Relaxed structures: Nb9Te17Se

A second Se atom was put on Te sites at different distances from the first, in Se-doped NbTe2. All runs used one cell of 27 atoms, in which the atoms and the lattice relaxed.

Nb9Te17Se (Cm), relaxed in r2SCAN:
{"group": "Cm", "cell": {"a": 15.083, "b": 11.055, "c": 9.566, "beta": 111.64}, "sites": [["Nb", "2a", 0.1965, 0.5, 0.7103], ["Nb", "2a", 0.3319, 0, 0.9983], ["Nb", "2a", 0.4721, 0.5, 0.2887], ["Nb", "4b", 0.1962, 0.1634, 0.7127], ["Nb", "4b", 0.3337, 0.3319, 0.9988], ["Nb", "4b", 0.4728, 0.1666, 0.2882], ["Se", "2a", 0.3144, 0, 0.7067], ["Te", "2a", 0.0383, 0, 0.6181], ["Te", "2a", 0.1282, 0.5, 0.3812], ["Te", "2a", 0.1885, 0.5, 0.9847], ["Te", "2a", 0.342, 0, 0.3071], ["Te", "2a", 0.4791, 0.5, 0.0135], ["Te", "4b", 0.0408, 0.3332, 0.6175], ["Te", "4b", 0.128, 0.1659, 0.3825], ["Te", "4b", 0.1872, 0.1672, 0.9869], ["Te", "4b", 0.3259, 0.3308, 0.6933], ["Te", "4b", 0.3413, 0.3329, 0.3044], ["Te", "4b", 0.4787, 0.1648, 0.0115]]}

Nb9Te17Se (Cm), relaxed in PBEsol:
{"group": "Cm", "cell": {"a": 14.515, "b": 10.767, "c": 9.237, "beta": 110.0}, "sites": [["Nb", "2a", 0.198, 0.5, 0.7119], ["Nb", "2a", 0.3322, 0, 0.9984], ["Nb", "2a", 0.4704, 0.5, 0.2867], ["Nb", "4b", 0.1977, 0.1632, 0.7143], ["Nb", "4b", 0.3337, 0.3322, 0.9992], ["Nb", "4b", 0.4711, 0.1667, 0.2863], ["Se", "2a", 0.3212, 0, 0.7018], ["Te", "2a", 0.0352, 0, 0.6187], ["Te", "2a", 0.1313, 0.5, 0.3804], ["Te", "2a", 0.1835, 0.5, 0.9916], ["Te", "2a", 0.336, 0, 0.3128], ["Te", "2a", 0.4839, 0.5, 0.0061], ["Te", "4b", 0.0375, 0.3332, 0.6185], ["Te", "4b", 0.1311, 0.166, 0.3814], ["Te", "4b", 0.1824, 0.1671, 0.9937], ["Te", "4b", 0.3321, 0.3307, 0.6884], ["Te", "4b", 0.3351, 0.333, 0.3097], ["Te", "4b", 0.4834, 0.1649, 0.0043]]}

Nb9Te16Se2 (P1), close pair, relaxed in r2SCAN:
27
Lattice="7.5149 -5.5026 -0.0797 7.5154 5.5033 -0.0817 -3.4317 -0.0018 8.9191" pbc="T T T"
Nb 7.53 -1.818 -0.075
Nb 14.999 0.013 -0.142
Nb 7.504 1.804 -0.081
Te 9.67 -3.686 0.028
Te 9.688 0.007 0.026
Te 9.647 3.679 0.044
Nb 8.571 -3.635 2.466
Se 6.761 -1.824 2.513
Nb 8.578 -0.036 2.46
Nb 8.558 3.669 2.485
Te 6.54 1.793 2.627
Te -0.975 0.028 2.739
Te 10.629 -1.839 3.288
Te 10.591 1.837 3.293
Te 3.078 -0.001 3.367
Te 8.465 -0.009 5.395
Te 0.947 -1.825 5.498
Te 0.953 1.833 5.487
Te 5.022 -1.842 6.098
Te 12.518 0.003 6.055
Te 5.026 1.836 6.118
Nb 2.963 -3.663 6.301
Nb 2.998 0 6.312
Nb 2.977 3.66 6.294
Se 2.159 -0.018 8.657
Te 1.921 3.642 8.748
Te 1.924 -3.622 8.769

Nb9Te16Se2 (P1), close pair, relaxed in PBEsol:
27
Lattice="7.2372 -5.3605 0.0224 7.2359 5.3588 0.0204 -3.1861 -0.0012 8.6656" pbc="T T T"
Nb 7.247 -1.771 0.027
Te 9.408 -3.593 0.099
Te 9.421 0.005 0.101
Nb 14.442 0.011 0.055
Te 9.385 3.588 0.114
Nb 8.271 -3.536 2.507
Nb 8.278 -0.038 2.507
Nb 8.259 3.568 2.524
Se 6.43 -1.778 2.585
Te 6.234 -5.334 2.724
Te 6.226 1.742 2.693
Te 10.328 -1.792 3.347
Te 3.055 0 3.326
Te 10.294 1.787 3.348
Te 0.94 -1.78 5.385
Te 8.175 -0.009 5.394
Te 0.945 1.785 5.378
Te 5.023 -1.794 5.977
Te 12.244 0.002 6.036
Te 5.027 1.789 6.001
Nb 2.957 -3.57 6.209
Nb 2.988 -0.001 6.224
Nb 2.968 3.567 6.203
Se 2.097 -0.018 8.544
Te 1.879 3.547 8.632
Te 1.88 -3.528 8.65
Nb 4.04 1.754 8.684

Nb9Te16Se2 (Cm), middle pair, relaxed in r2SCAN:
{"group": "Cm", "cell": {"a": 15.115, "b": 11.015, "c": 9.562, "beta": 112.06}, "sites": [["Nb", "2a", 0.1954, 0.5, 0.7133], ["Nb", "2a", 0.3286, 0, 0.9942], ["Nb", "2a", 0.4776, 0.5, 0.2978], ["Nb", "4b", 0.1926, 0.1575, 0.7076], ["Nb", "4b", 0.3323, 0.331, 0.0012], ["Nb", "4b", 0.4729, 0.1683, 0.2893], ["Se", "2a", 0.0506, 0, 0.6106], ["Se", "2a", 0.316, 0, 0.7054], ["Te", "2a", 0.1278, 0.5, 0.3834], ["Te", "2a", 0.188, 0.5, 0.9883], ["Te", "2a", 0.3418, 0, 0.3051], ["Te", "2a", 0.4778, 0.5, 0.0182], ["Te", "4b", 0.0409, 0.3316, 0.6181], ["Te", "4b", 0.1313, 0.1682, 0.3776], ["Te", "4b", 0.1845, 0.1669, 0.9833], ["Te", "4b", 0.3235, 0.3294, 0.6949], ["Te", "4b", 0.3429, 0.3348, 0.308], ["Te", "4b", 0.4772, 0.1647, 0.0118]]}

Nb9Te16Se2 (Cm), middle pair, relaxed in PBEsol:
{"group": "Cm", "cell": {"a": 14.521, "b": 10.731, "c": 9.23, "beta": 110.39}, "sites": [["Nb", "2a", 0.1971, 0.5, 0.7145], ["Nb", "2a", 0.3302, 0, 0.9968], ["Nb", "2a", 0.4744, 0.5, 0.2938], ["Nb", "4b", 0.1951, 0.1586, 0.7099], ["Nb", "4b", 0.3323, 0.3317, 0.0014], ["Nb", "4b", 0.4709, 0.1679, 0.2874], ["Se", "2a", 0.0473, 0, 0.6102], ["Se", "2a", 0.3229, 0, 0.7018], ["Te", "2a", 0.1311, 0.5, 0.3828], ["Te", "2a", 0.1823, 0.5, 0.994], ["Te", "2a", 0.3355, 0, 0.3119], ["Te", "2a", 0.4826, 0.5, 0.0096], ["Te", "4b", 0.0374, 0.3314, 0.6191], ["Te", "4b", 0.1338, 0.1678, 0.3771], ["Te", "4b", 0.1799, 0.1669, 0.9901], ["Te", "4b", 0.3305, 0.3298, 0.6899], ["Te", "4b", 0.336, 0.3345, 0.3126], ["Te", "4b", 0.4822, 0.1651, 0.0048]]}

Nb9Te16Se2 (Cm), far pair, relaxed in r2SCAN:
{"group": "Cm", "cell": {"a": 15.023, "b": 11.003, "c": 9.557, "beta": 111.66}, "sites": [["Nb", "2a", 0.1986, 0.5, 0.7128], ["Nb", "2a", 0.3306, 0, 0.9991], ["Nb", "2a", 0.4711, 0.5, 0.2886], ["Nb", "4b", 0.1956, 0.1641, 0.7138], ["Nb", "4b", 0.3333, 0.3337, 0.9977], ["Nb", "4b", 0.4716, 0.1666, 0.2886], ["Se", "2a", 0.2006, 0.5, 0.974], ["Se", "2a", 0.3144, 0, 0.7078], ["Te", "2a", 0.0373, 0, 0.6181], ["Te", "2a", 0.1279, 0.5, 0.3817], ["Te", "2a", 0.3397, 0, 0.3073], ["Te", "2a", 0.4811, 0.5, 0.0152], ["Te", "4b", 0.0403, 0.3342, 0.6189], ["Te", "4b", 0.1277, 0.1662, 0.3836], ["Te", "4b", 0.1862, 0.1696, 0.9876], ["Te", "4b", 0.327, 0.3301, 0.6929], ["Te", "4b", 0.3382, 0.3341, 0.3017], ["Te", "4b", 0.4794, 0.1639, 0.013]]}

Nb9Te16Se2 (Cm), far pair, relaxed in PBEsol:
{"group": "Cm", "cell": {"a": 14.475, "b": 10.717, "c": 9.23, "beta": 110.02}, "sites": [["Nb", "2a", 0.2, 0.5, 0.7148], ["Nb", "2a", 0.3307, 0, 0.9989], ["Nb", "2a", 0.4697, 0.5, 0.2871], ["Nb", "4b", 0.1971, 0.1637, 0.7151], ["Nb", "4b", 0.3335, 0.334, 0.9982], ["Nb", "4b", 0.4698, 0.1669, 0.2866], ["Se", "2a", 0.1955, 0.5, 0.981], ["Se", "2a", 0.3211, 0, 0.7029], ["Te", "2a", 0.0342, 0, 0.6191], ["Te", "2a", 0.1307, 0.5, 0.3815], ["Te", "2a", 0.334, 0, 0.3128], ["Te", "2a", 0.4858, 0.5, 0.0084], ["Te", "4b", 0.0371, 0.334, 0.6196], ["Te", "4b", 0.1307, 0.1663, 0.3822], ["Te", "4b", 0.1817, 0.1695, 0.9944], ["Te", "4b", 0.332, 0.3342, 0.3067], ["Te", "4b", 0.3331, 0.33, 0.6881], ["Te", "4b", 0.4843, 0.1635, 0.006]]}
